Relaxed structures: La2Ti2SiO9

In La2Ti2SiO9, a fraction x of the Si atoms was replaced by Ge. Every composition used one cell of 28 atoms with 2 of these sites, and the atoms and the lattice relaxed.

La2Ti2SiO9 (C2/m), relaxed in HSE06 (our DFT code):
{"group": "C2/m", "cell": {"a": 16.962, "b": 5.736, "c": 7.667, "beta": 111.17}, "sites": [["La", "4i", 0.1058, 0, 0.6949], ["La", "4i", 0.2116, 0, 0.306], ["O", "4h", 0, 0.2791, 0.5], ["O", "4i", 0.024, 0, 0.1761], ["O", "4i", 0.0278, 0.5, 0.1856], ["O", "4i", 0.155, 0.5, 0.765], ["O", "4i", 0.2452, 0, 0.8665], ["O", "8j", 0.1167, 0.2573, 0.0121], ["O", "8j", 0.1602, 0.2616, 0.4824], ["Si", "4i", 0.162, 0.5, 0.9799], ["Ti", "4g", 0, 0.2411, 0], ["Ti", "4i", 0.081, 0.5, 0.4468]]}

La2Ti2SiO9 (C2/m), relaxed in BEEF-vdW (VASP):
{"group": "C2/m", "cell": {"a": 17.1, "b": 5.792, "c": 7.832, "beta": 110.91}, "sites": [["La", "4i", 0.1066, 0, 0.6946], ["La", "4i", 0.2119, 0, 0.3073], ["O", "4h", 0, 0.2783, 0.5], ["O", "4i", 0.0242, 0, 0.1759], ["O", "4i", 0.0276, 0.5, 0.1846], ["O", "4i", 0.1616, 0.5, 0.7766], ["O", "4i", 0.246, 0, 0.8528], ["O", "8j", 0.1172, 0.2571, 0.0117], ["O", "8j", 0.1598, 0.2619, 0.4823], ["Si", "4i", 0.1641, 0.5, 0.9854], ["Ti", "4g", 0, 0.2399, 0], ["Ti", "4i", 0.0796, 0.5, 0.4398]]}

La2Ti2SiO9 (C2/m), relaxed in r2SCAN+D3(BJ)-ATM (our DFT code):
{"group": "C2/m", "cell": {"a": 17.002, "b": 5.732, "c": 7.627, "beta": 111.05}, "sites": [["La", "4i", 0.1056, 0, 0.6946], ["La", "4i", 0.2114, 0, 0.3035], ["O", "4h", 0, 0.278, 0.5], ["O", "4i", 0.0242, 0, 0.1787], ["O", "4i", 0.0272, 0.5, 0.1859], ["O", "4i", 0.1531, 0.5, 0.7622], ["O", "4i", 0.2451, 0, 0.87], ["O", "8j", 0.117, 0.2571, 0.013], ["O", "8j", 0.1606, 0.2601, 0.4816], ["Si", "4i", 0.1616, 0.5, 0.9792], ["Ti", "4g", 0, 0.2412, 0], ["Ti", "4i", 0.0815, 0.5, 0.4485]]}

La2Ti2SiO9 (C2/m), relaxed in HISS (our DFT code):
{"group": "C2/m", "cell": {"a": 16.937, "b": 5.722, "c": 7.62, "beta": 111.18}, "sites": [["La", "4i", 0.1055, 0, 0.6952], ["La", "4i", 0.211, 0, 0.3042], ["O", "4h", 0, 0.2799, 0.5], ["O", "4i", 0.024, 0, 0.176], ["O", "4i", 0.0277, 0.5, 0.1853], ["O", "4i", 0.1535, 0.5, 0.7631], ["O", "4i", 0.2455, 0, 0.87], ["O", "8j", 0.1165, 0.258, 0.0118], ["O", "8j", 0.16, 0.2618, 0.482], ["Si", "4i", 0.1615, 0.5, 0.9789], ["Ti", "4g", 0, 0.2417, 0], ["Ti", "4i", 0.0815, 0.5, 0.4487]]}

La4Ti4SiGeO18 (Cm), unstable to distortion according to a learned potential, relaxed in PBEsol (our DFT code):
{"group": "Cm", "cell": {"a": 17.007, "b": 5.746, "c": 7.634, "beta": 111.05}, "sites": [["Ge", "2a", 0.1618, 0.5, 0.9845], ["La", "2a", 0.1064, 0, 0.6911], ["La", "2a", 0.2149, 0, 0.2987], ["La", "2a", 0.2908, 0.5, 0.6842], ["La", "2a", 0.3973, 0.5, 0.3075], ["O", "2a", 0.017, 0, 0.1742], ["O", "2a", 0.026, 0.5, 0.1823], ["O", "2a", 0.1591, 0.5, 0.7554], ["O", "2a", 0.2391, 0, 0.8993], ["O", "2a", 0.2559, 0.5, 0.1709], ["O", "2a", 0.3541, 0, 0.2464], ["O", "2a", 0.4708, 0.5, 0.8164], ["O", "2a", 0.4737, 0, 0.8136], ["O", "4b", 0.0033, 0.2777, 0.5013], ["O", "4b", 0.113, 0.2359, 0.0109], ["O", "4b", 0.1623, 0.2583, 0.4765], ["O", "4b", 0.3423, 0.2382, 0.5174], ["O", "4b", 0.3781, 0.2431, 0.9776], ["Si", "2a", 0.3372, 0, 0.0239], ["Ti", "2a", 0.0836, 0.5, 0.4439], ["Ti", "2a", 0.4213, 0, 0.5494], ["Ti", "4b", 0.4966, 0.2602, 0.9955]]}

La4Ti4SiGeO18 (Cm), unstable to distortion according to a learned potential, relaxed in r2SCAN (our DFT code):
{"group": "Cm", "cell": {"a": 17.085, "b": 5.776, "c": 7.688, "beta": 111.06}, "sites": [["Ge", "2a", 0.1617, 0.5, 0.9841], ["La", "2a", 0.1064, 0, 0.6916], ["La", "2a", 0.2137, 0, 0.2994], ["La", "2a", 0.291, 0.5, 0.6863], ["La", "2a", 0.3968, 0.5, 0.307], ["O", "2a", 0.0183, 0, 0.1734], ["O", "2a", 0.0267, 0.5, 0.1822], ["O", "2a", 0.1591, 0.5, 0.7578], ["O", "2a", 0.2412, 0, 0.8918], ["O", "2a", 0.2552, 0.5, 0.1679], ["O", "2a", 0.3516, 0, 0.2424], ["O", "2a", 0.4709, 0.5, 0.8187], ["O", "2a", 0.4736, 0, 0.814], ["O", "4b", 0.0027, 0.279, 0.5008], ["O", "4b", 0.113, 0.2388, 0.0096], ["O", "4b", 0.1613, 0.2597, 0.4762], ["O", "4b", 0.3426, 0.2372, 0.5188], ["O", "4b", 0.3795, 0.2404, 0.9812], ["Si", "2a", 0.3375, 0, 0.0236], ["Ti", "2a", 0.0829, 0.5, 0.4429], ["Ti", "2a", 0.4211, 0, 0.5512], ["Ti", "4b", 0.497, 0.26, 0.9962]]}

La4Ti4SiGeO18 (Cm), unstable to distortion according to a learned potential, relaxed in BEEF-vdW (VASP):
{"group": "Cm", "cell": {"a": 17.152, "b": 5.829, "c": 7.872, "beta": 110.83}, "sites": [["Ge", "2a", 0.1643, 0.5, 0.9885], ["La", "2a", 0.1061, 0, 0.6927], ["La", "2a", 0.2138, 0, 0.3078], ["La", "2a", 0.2908, 0.5, 0.6874], ["La", "2a", 0.3958, 0.5, 0.3078], ["O", "2a", 0.0194, 0, 0.1737], ["O", "2a", 0.028, 0.5, 0.1819], ["O", "2a", 0.1641, 0.5, 0.7671], ["O", "2a", 0.2438, 0, 0.856], ["O", "2a", 0.2553, 0.5, 0.1771], ["O", "2a", 0.3384, 0, 0.2222], ["O", "2a", 0.4717, 0.5, 0.8233], ["O", "2a", 0.4744, 0, 0.8171], ["O", "4b", 0.0014, 0.2793, 0.4999], ["O", "4b", 0.1146, 0.2364, 0.0103], ["O", "4b", 0.1601, 0.262, 0.4778], ["O", "4b", 0.343, 0.2358, 0.5202], ["O", "4b", 0.3807, 0.2411, 0.985], ["Si", "2a", 0.3344, 0, 0.0135], ["Ti", "2a", 0.0813, 0.5, 0.4371], ["Ti", "2a", 0.4229, 0, 0.5626], ["Ti", "4b", 0.498, 0.2614, 0.999]]}

La4Ti4SiGeO18 (Cm), unstable to distortion according to a learned potential, relaxed in r2SCAN+D3(BJ)-ATM (our DFT code):
{"group": "Cm", "cell": {"a": 17.063, "b": 5.764, "c": 7.654, "beta": 111.03}, "sites": [["Ge", "2a", 0.1615, 0.5, 0.9842], ["La", "2a", 0.1065, 0, 0.6913], ["La", "2a", 0.214, 0, 0.2978], ["La", "2a", 0.291, 0.5, 0.6861], ["La", "2a", 0.397, 0.5, 0.3072], ["O", "2a", 0.0179, 0, 0.1738], ["O", "2a", 0.0263, 0.5, 0.1821], ["O", "2a", 0.1588, 0.5, 0.7569], ["O", "2a", 0.2407, 0, 0.8968], ["O", "2a", 0.255, 0.5, 0.1686], ["O", "2a", 0.3532, 0, 0.2443], ["O", "2a", 0.4708, 0.5, 0.8176], ["O", "2a", 0.4738, 0, 0.8138], ["O", "4b", 0.003, 0.2786, 0.5011], ["O", "4b", 0.1128, 0.2384, 0.0098], ["O", "4b", 0.1615, 0.2592, 0.4757], ["O", "4b", 0.3426, 0.2374, 0.5187], ["O", "4b", 0.379, 0.2407, 0.9798], ["Si", "2a", 0.3376, 0, 0.024], ["Ti", "2a", 0.0833, 0.5, 0.4435], ["Ti", "2a", 0.4211, 0, 0.5501], ["Ti", "4b", 0.4969, 0.2599, 0.9958]]}

La4Ti4SiGeO18 (Cm), unstable to distortion according to a learned potential, relaxed in HISS (our DFT code):
{"group": "Cm", "cell": {"a": 17.003, "b": 5.756, "c": 7.64, "beta": 111.17}, "sites": [["Ge", "2a", 0.1612, 0.5, 0.9831], ["La", "2a", 0.1063, 0, 0.6922], ["La", "2a", 0.2135, 0, 0.2984], ["La", "2a", 0.2914, 0.5, 0.6859], ["La", "2a", 0.397, 0.5, 0.3071], ["O", "2a", 0.0176, 0, 0.1716], ["O", "2a", 0.0266, 0.5, 0.1819], ["O", "2a", 0.1586, 0.5, 0.7571], ["O", "2a", 0.2411, 0, 0.8971], ["O", "2a", 0.2552, 0.5, 0.164], ["O", "2a", 0.353, 0, 0.2441], ["O", "2a", 0.4711, 0.5, 0.8205], ["O", "2a", 0.4733, 0, 0.8145], ["O", "4b", 0.003, 0.2804, 0.5014], ["O", "4b", 0.1125, 0.2409, 0.0092], ["O", "4b", 0.1611, 0.2609, 0.476], ["O", "4b", 0.3429, 0.2359, 0.5182], ["O", "4b", 0.3795, 0.2394, 0.9808], ["Si", "2a", 0.3378, 0, 0.0247], ["Ti", "2a", 0.0834, 0.5, 0.4448], ["Ti", "2a", 0.4209, 0, 0.5495], ["Ti", "4b", 0.4969, 0.2594, 0.9963]]}

La2Ti2GeO9 (C2/m), unstable to distortion according to a learned potential, relaxed in PBEsol (our DFT code):
{"group": "C2/m", "cell": {"a": 17.046, "b": 5.786, "c": 7.678, "beta": 110.95}, "sites": [["Ge", "4i", 0.1627, 0.5, 0.9842], ["La", "4i", 0.1028, 0, 0.691], ["La", "4i", 0.2116, 0, 0.3119], ["O", "4h", 0, 0.2794, 0.5], ["O", "4i", 0.0235, 0, 0.1785], ["O", "4i", 0.0259, 0.5, 0.1819], ["O", "4i", 0.1562, 0.5, 0.7538], ["O", "4i", 0.2412, 0, 0.8386], ["O", "8j", 0.1169, 0.2348, 0.0139], ["O", "8j", 0.1587, 0.262, 0.4756], ["Ti", "4g", 0, 0.238, 0], ["Ti", "4i", 0.0808, 0.5, 0.4444]]}

La2Ti2GeO9 (C2/m), unstable to distortion according to a learned potential, relaxed in r2SCAN (our DFT code):
{"group": "C2/m", "cell": {"a": 17.131, "b": 5.813, "c": 7.73, "beta": 110.96}, "sites": [["Ge", "4i", 0.1627, 0.5, 0.9839], ["La", "4i", 0.1032, 0, 0.6909], ["La", "4i", 0.211, 0, 0.3107], ["O", "4h", 0, 0.2805, 0.5], ["O", "4i", 0.0237, 0, 0.1768], ["O", "4i", 0.026, 0.5, 0.1818], ["O", "4i", 0.1569, 0.5, 0.7565], ["O", "4i", 0.2422, 0, 0.8404], ["O", "8j", 0.1163, 0.2386, 0.0131], ["O", "8j", 0.1581, 0.263, 0.475], ["Ti", "4g", 0, 0.2382, 0], ["Ti", "4i", 0.0805, 0.5, 0.4428]]}

La2Ti2GeO9 (C2/m), unstable to distortion according to a learned potential, relaxed in r2SCAN+D3(BJ)-ATM (our DFT code):
{"group": "C2/m", "cell": {"a": 17.108, "b": 5.802, "c": 7.697, "beta": 110.94}, "sites": [["Ge", "4i", 0.1624, 0.5, 0.9839], ["La", "4i", 0.1031, 0, 0.6909], ["La", "4i", 0.2112, 0, 0.3102], ["O", "4h", 0, 0.2803, 0.5], ["O", "4i", 0.0237, 0, 0.1777], ["O", "4i", 0.0259, 0.5, 0.1818], ["O", "4i", 0.1561, 0.5, 0.7552], ["O", "4i", 0.2422, 0, 0.8407], ["O", "8j", 0.1164, 0.2378, 0.0132], ["O", "8j", 0.1582, 0.2627, 0.4747], ["Ti", "4g", 0, 0.2382, 0], ["Ti", "4i", 0.0807, 0.5, 0.4438]]}

La2Ti2GeO9 (C2/m), unstable to distortion according to a learned potential, relaxed in HISS (our DFT code):
{"group": "C2/m", "cell": {"a": 17.059, "b": 5.793, "c": 7.676, "beta": 111.11}, "sites": [["Ge", "4i", 0.1621, 0.5, 0.9822], ["La", "4i", 0.1028, 0, 0.6913], ["La", "4i", 0.2107, 0, 0.3102], ["O", "4h", 0, 0.2819, 0.5], ["O", "4i", 0.0231, 0, 0.1752], ["O", "4i", 0.0261, 0.5, 0.1817], ["O", "4i", 0.1553, 0.5, 0.7543], ["O", "4i", 0.2414, 0, 0.8483], ["O", "8j", 0.116, 0.2412, 0.0137], ["O", "8j", 0.158, 0.2641, 0.4751], ["Ti", "4g", 0, 0.2389, 0], ["Ti", "4i", 0.081, 0.5, 0.4455]]}
